Relaxed structures: In4Se3S

Sheets with different numbers of (100) layers were taken from layered In4Se3S, stacked as in the bulk. Indices refer to the conventional cell of the ordered crystal (Cm). On the hexagonal axes of the simpler crystal in which S and Se aren't told apart, (100) is of the type {0001}. Each sheet stands free in vacuum, and its atoms and in-plane lattice relaxed.

A sheet of In4Se3S (Cm), 1 layer, relaxed in PBE+D3(BJ) (VASP):
8
Lattice="6.9019 0 0 0 3.9888 0 0 0 18.3999" pbc="T T F"
Se 0.006 0 6.467
S 3.458 1.994 6.654
In 2.324 0 7.783
In 5.741 1.994 7.787
In 2.309 0 10.58
In 5.758 1.994 10.582
Se 0.008 0 11.899
Se 3.457 1.994 11.902

A sheet of In4Se3S (Cm), 2 layers, relaxed in PBE+D3(BJ) (VASP):
16
Lattice="6.9096 0 0 0 3.993 0 0 0 26.6495" pbc="T T F"
Se 0.007 0 6.464
S 3.462 1.997 6.643
In 2.331 0 7.773
In 5.745 1.997 7.778
In 2.318 0 10.568
In 5.76 1.997 10.571
Se 0.013 0 11.873
Se 3.458 1.997 11.89
Se 5.771 1.997 14.752
S 2.319 0 14.906
In 1.192 1.997 16.038
In 4.595 0 16.053
In 4.614 0 18.845
In 1.173 1.997 18.835
Se 5.777 1.997 20.15
Se 2.313 0 20.163
